Relaxed structures: WMo3

Films of WMo3 with (100) faces were cut to different thicknesses. Each has the bulk's composition, and bare surfaces. Indices refer to the conventional cell of the ordered crystal (C2/m). On the cubic axes of the simpler crystal in which Mo and W aren't told apart, (100) is of the type {110}. The in-plane lattice was held at the bulk's, and all atoms relaxed.

WMo3 (C2/m), relaxed in PBEsol (VASP):
{"group": "C2/m", "cell": {"a": 9.418, "b": 4.435, "c": 6.275, "beta": 109.5}, "sites": [["Mo", "4i", 0.125, 0, 0.4373], ["Mo", "4i", 0.125, 0, 0.9378], ["Mo", "4i", 0.1252, 0.5, 0.1875], ["W", "4i", 0.1249, 0.5, 0.6878]]}

The (100) surface of WMo3 (C2/m), 4.4 Å film, relaxed in r2SCAN (VASP):
8
Lattice="6.3203 0 0 0 4.4628 0 0 0 15.2206" pbc="T T F"
Mo 0.804 0 6.566
Mo 3.939 0 6.566
W 2.371 2.231 6.634
Mo 5.532 2.231 6.617
Mo 2.371 0 8.604
W 5.532 0 8.587
Mo 0.779 2.231 8.654
Mo 3.964 2.231 8.654

The (100) surface of WMo3 (C2/m), 4.4 Å film, relaxed in PBEsol (VASP):
8
Lattice="6.2754 0 0 0 4.4353 0 0 0 15.2206" pbc="T T F"
Mo 0.798 0 6.578
Mo 3.911 0 6.578
W 2.355 2.218 6.631
Mo 5.492 2.218 6.623
Mo 2.354 0 8.597
W 5.492 0 8.589
Mo 0.773 2.218 8.643
Mo 3.936 2.218 8.643

The (100) surface of WMo3 (C2/m), 8.9 Å film, relaxed in r2SCAN (VASP):
16
Lattice="6.3203 0 0 0 4.4628 0 0 0 19.6559" pbc="T T F"
Mo 0.804 0 6.535
Mo 3.943 0 6.54
W 2.373 2.231 6.584
Mo 5.533 2.231 6.559
Mo 2.373 0 8.699
W 5.533 0 8.694
Mo 0.794 2.231 8.7
Mo 3.951 2.231 8.709
Mo 5.535 2.231 10.947
Mo 0.792 0 10.957
W 3.953 0 10.962
Mo 2.371 2.231 10.956
Mo 2.362 0 13.121
Mo 5.542 0 13.116
W 0.792 2.231 13.072
Mo 3.953 2.231 13.097

The (100) surface of WMo3 (C2/m), 8.9 Å film, relaxed in PBEsol (VASP):
16
Lattice="6.2754 0 0 0 4.4353 0 0 0 19.6559" pbc="T T F"
Mo 0.797 0 6.563
Mo 3.916 0 6.567
W 2.356 2.218 6.6
Mo 5.493 2.218 6.584
Mo 2.356 0 8.71
W 5.494 0 8.705
Mo 0.789 2.218 8.711
Mo 3.922 2.218 8.719
Mo 0.787 0 10.946
Mo 2.353 2.218 10.945
Mo 5.496 2.218 10.937
W 3.924 0 10.951
Mo 2.346 0 13.093
Mo 5.503 0 13.089
W 0.786 2.218 13.056
Mo 3.926 2.218 13.072

The (100) surface of WMo3 (C2/m), 13.3 Å film, relaxed in r2SCAN (VASP):
24
Lattice="6.3203 0 0 0 4.4628 0 0 0 24.0913" pbc="T T F"
Mo 0.805 0 6.53
Mo 3.943 0 6.533
W 2.375 2.231 6.572
Mo 5.535 2.231 6.556
Mo 2.374 0 8.675
W 5.534 0 8.676
Mo 0.796 2.231 8.682
Mo 3.952 2.231 8.686
Mo 0.794 0 10.925
W 3.954 0 10.925
Mo 2.373 2.231 10.926
Mo 5.536 2.231 10.924
Mo 2.375 0 13.165
Mo 5.532 0 13.167
W 0.794 2.231 13.166
Mo 3.954 2.231 13.167
Mo 0.796 0 15.406
Mo 3.952 0 15.409
Mo 2.374 2.231 15.416
W 5.534 2.231 15.415
W 2.373 0 17.519
Mo 5.534 0 17.535
Mo 0.805 2.231 17.559
Mo 3.943 2.231 17.561

The (100) surface of WMo3 (C2/m), 13.3 Å film, relaxed in PBEsol (VASP):
24
Lattice="6.2754 0 0 0 4.4353 0 0 0 24.0913" pbc="T T F"
Mo 0.799 0 6.57
Mo 3.916 0 6.572
W 2.358 2.218 6.603
Mo 5.495 2.218 6.594
Mo 2.357 0 8.699
W 5.496 0 8.701
Mo 0.792 2.218 8.706
Mo 3.923 2.218 8.71
Mo 0.788 0 10.931
W 3.926 0 10.934
Mo 2.356 2.218 10.933
Mo 5.497 2.218 10.931
Mo 2.359 0 13.158
Mo 5.493 0 13.16
W 0.788 2.218 13.157
Mo 3.926 2.218 13.16
Mo 0.791 0 15.382
Mo 3.923 0 15.385
Mo 2.357 2.218 15.392
W 5.494 2.218 15.391
W 2.356 0 17.488
Mo 5.495 0 17.498
Mo 0.798 2.218 17.519
Mo 3.916 2.218 17.521
